Cubic ScPdAuSn from first principles

This crystal was derived from ScPdCuSn (F-43m) by replacing Cu by Au.

Method
Structure relaxed by r2SCAN in our DFT code. Relaxed separately: the hybrid HSE06 (our DFT code).

Computing times, on virtual CPUs of a shared AMD EPYC server
Method | k-points | One run
r2SCAN (our DFT code) | 10×10×10 | 31 s on 1 CPU
r2SCAN (VASP) | 10×10×10 | not given
r2SCAN+SOC (our DFT code) | 10×10×10 | 68 s on 1 CPU
MS-PBEl (VASP) | 10×10×10 | not given
HSE06 (our DFT code) | 8×8×8 | 36 s on 4 CPUs
HSE12s+SOC (our DFT code) | 8×8×8 | 1.7 min on 12 CPUs
One run is the wall time to compute the 4-atom cell from scratch, at fixed geometry with those k-points, plus any analysis of its bands, orbitals and charges, which differs between methods.

A machine-learned potential finds that this structure, once disturbed, distorts and gains at least 7 meV per atom. The plasma energy is the unscreened one, from the bands' slopes on the Fermi surface, which was sampled on a fine grid of its own, and not on the k-mesh. It is not the plasmon's energy, which is shifted by transitions between bands. Among metals that have been measured, Drude fits to optical data mostly come within 10% of such values for simple and noble metals. They are up to about 40% lower for transition metals and their compounds, and lower still for strongly correlated ones. Spin-orbit coupling can matter with Au: in tests on metals with 5d elements, it lowered the plasma energy by 5% typically and 17% at most. The product ρλ of resistivity and mean free path follows from the Fermi surface alone, which was sampled on a fine grid of its own, and not on the k-mesh. It assumes one mean free path λ for all electrons, and gives neither ρ nor λ by itself. The smaller it is, the less resistivity a thin film's or wire's surfaces add. As a guide to real films it is rough: among metals that have been measured, fits to resistivity against thickness match it for some, and are larger for most, at times tenfold. Spin-orbit coupling can matter with Au: in tests on W and Pt, it raised ρλ by 10 to 25%. HSE06 tends to make a metal's bands too wide and its moments too large, so a GGA is often nearer to measurement.

Structure
The crystal is cubic (F-43m). Its primitive cell in extended XYZ format, in Å:
4
Lattice="0 3.3281 3.3281 3.3281 0 3.3281 3.3281 3.3281 0" pbc="T T T"
Sc 0 0 0
Au 1.664 1.664 1.664
Pd 4.992 4.992 4.992
Sn 3.328 3.328 3.328

Properties
Property | Method and value
Formation energy (eV/atom) | r2SCAN gives −0.731, HSE06 gives −0.833
Volume per atom (Å³) | r2SCAN gives 18.43, HSE06 gives 18.42
Drude plasma energy (mean over directions), in eV | r2SCAN gives 5.13
Resistivity times mean free path, ρλ (mean over directions), in 10⁻¹⁶ Ω m² | r2SCAN gives 13.4

It has no band gap in r2SCAN. It has none in HSE06 or HSE12s+SOC either.

Stability
At 0 K, PBEsol in our DFT code finds almost no stiffness against one strain, though HSE06 finds no imaginary vibration at the zone centre.